Relaxed structures: HfTa2Ge2Si4

The outermost plane of Si on both faces of a (001) film of HfTa2Ge2Si4 was replaced by Ti or Ga. The film has 18 atoms in its cell. They relaxed, at the in-plane lattice that an earlier step gave it.

A (001) film of HfTa2Ge2Si4, about 13 Å thick (on the ordered crystal's own axes), relaxed in PBEsol (GPAW):
18
Lattice="4.8605 0 0 -2.4196 4.2154 0 0 0 24.2731" pbc="T T F"
Si -0.128 1.374 6.424
Si 2.569 2.842 6.424
Ta 2.43 0 6.644
Hf 1.22 2.108 8.693
Ge 3.698 0.669 8.807
Ge -1.258 3.546 8.807
Si 1.18 0.705 11.039
Si 1.26 3.511 11.039
Ta -1.21 2.108 11.062
Ta 2.43 0 13.211
Si 0.024 1.375 13.234
Si 2.417 2.841 13.234
Ge 3.702 0.675 15.466
Ge -1.261 3.541 15.466
Hf 1.22 2.108 15.58
Ta -1.21 2.108 17.629
Si 1.255 0.573 17.849
Si 1.186 3.642 17.849

A (001) film of HfTa2Ge2Si4, about 13 Å thick (on the ordered crystal's own axes), with Ti for the outermost Si, relaxed in PBEsol (GPAW):
18
Lattice="4.8605 0 0 -2.4196 4.2154 0 0 0 24.424" pbc="T T F"
Ti -0.054 1.378 6.334
Ti 2.495 2.838 6.334
Ta 2.43 0 6.648
Ge 3.721 0.744 8.766
Ge -1.28 3.472 8.766
Hf 1.22 2.108 8.863
Si 1.177 0.686 11.122
Ta -1.21 2.108 11.109
Si 1.264 3.529 11.122
Ta 2.43 0 13.315
Si 0.009 1.362 13.302
Si 2.432 2.853 13.302
Hf 1.22 2.108 15.561
Ge 3.648 0.618 15.659
Ge -1.207 3.597 15.659
Ta -1.21 2.108 17.776
Ti 1.222 0.639 18.09
Ti 1.219 3.576 18.09

A (001) film of HfTa2Ge2Si4, about 13 Å thick (on the ordered crystal's own axes), with Ga for the outermost Si, relaxed in PBEsol (GPAW):
18
Lattice="4.8605 0 0 -2.4196 4.2154 0 0 0 24.424" pbc="T T F"
Ga -0.055 1.381 6.391
Ga 2.496 2.834 6.391
Ta 2.43 0 6.716
Hf 1.22 2.108 8.816
Ge 3.696 0.682 8.856
Ge -1.256 3.533 8.856
Si 1.178 0.694 11.112
Ta -1.21 2.108 11.135
Si 1.262 3.521 11.112
Ta 2.43 0 13.289
Si 0.016 1.368 13.312
Si 2.425 2.848 13.312
Ge 3.689 0.67 15.568
Hf 1.22 2.108 15.608
Ge -1.248 3.546 15.568
Ta -1.21 2.108 17.708
Ga 1.225 0.64 18.033
Ga 1.215 3.576 18.033
